Trigonal HfZrMoSe6 from first principles

HfZrMoSe6 was built from Zr2TaSe6 (R-3; itself made from ZrSe2 by substitution) by replacing 50% of the Zr by Hf in an ordered pattern, then replacing Ta by Mo.

Method
The geometry is from r2SCAN+D3(BJ) (VASP, 500 eV cutoff) under symmetry constraints. Single-point runs followed with the hybrid HSE06+D3(BJ) (VASP) and TASK (VASP). Values from rev-vdW-DF2 (VASP) follow a separate relaxation.

Computing times, on virtual CPUs of a shared Intel Xeon server
Method | k-points | One run
r2SCAN+D3(BJ) (VASP) | 6×6×6 | not given
rev-vdW-DF2 (VASP) | 6×6×6 | not given
TASK (VASP) | 6×6×6 | not given
TPSS (VASP) | 6×6×6 | not given
HSE06+D3(BJ) (VASP) | 6×6×6 | not given
PBEsol+DMFT (w2dynamics) | 6×6×6 | 10 min on 8 CPUs
One run is the wall time to compute the 9-atom cell from scratch, at fixed geometry with those k-points, plus any analysis of its bands, orbitals and charges, which differs between methods. HSE06+D3(BJ) (VASP) takes its exact exchange from every second k-point along each axis. DMFT's k-points and times are for primitive cells, which can have fewer atoms, and one run covers its bands and all the iterations of its loop.

r2SCAN+D3(BJ) tends to overstate a metal's moments. Optical values are for the mean permittivity over polarisations, from direct transitions, broadened by 0.1 eV or more, and lack excitons, local fields and phonons. They have a k-mesh of their own (8×8×8), which can leave them a few per cent off. Free electrons have Gaussian fillings of 0.2 eV here, and an assumed damping of 0.1 eV. In tests on known metals, the reflectance of orange or red light was typically 5 points off, but up to 30 in coloured ones such as copper and gold. Where d or f shells are partly filled, semilocal DFT can put their empty levels several eV too low, or make an insulator a metal, and the spectrum is then far off. In tests on known crystals, the index and extinction at 193 nm were typically 0.1 off, and at times 0.6. HSE06+D3(BJ) tends to make a metal's bands too wide and its moments too large, so a GGA is often nearer to measurement. TASK is a meta-GGA for band gaps, whose exchange depends strongly on the kinetic energy density, with LDA correlation. The spins were started parallel, and another order may lie lower.

Properties
Property | r2SCAN+D3(BJ) | HSE06+D3(BJ) | rev-vdW-DF2 | TASK
Formation energy (eV/atom) | −1.168 | n/a | −0.987 | n/a
Spin moment per atom (μB) | 0.22 | 0.23 | 0.16 | 0.22
Volume per atom (Å³) | 23.88 | n/a | 23.09 | n/a
Reflectance at 589 nm (%) | 41.4 | n/a | 32.2 | 35.8
Refractive index at 589 nm | 3.14 | n/a | 2.32 | 3.68
Extinction coefficient at 193 nm | 1.95 | n/a | 1.91 | 1.68

It has no band gap in r2SCAN+D3(BJ), and the states at the Fermi level are mainly Se p and Mo d. It has none in HSE06+D3(BJ) either. LDA in the program GPAW disagrees on the spin moment per atom, giving 0.00 μB. Dynamical mean-field theory (PBEsol+DMFT in w2dynamics; U = 3.2 eV and J = 0.53 eV on Mo d; a static U of 3 eV on Se p) describes the paramagnet at 600 K. Such results depend on U and J, and some true Mott insulators stay metals. The paramagnet is a bad metal, in which d electrons of Mo scatter too strongly to form quasiparticles, so it has no mass enhancement. It has unscreened d moments of up to 1.5 μB.

Structure
Trigonal, R3 (No. 146, hexagonal axes), with a = 6.346 Å, c = 18.485 Å
Se 9b (0.3301, 0.3390, 0.2523), 9b (0.0090, 0.3387, 0.0810)
Hf 3a (0, 0, 0.1667)
Zr 3a (0, 0, 0.8333)
Mo 3a (0, 0, 1/2)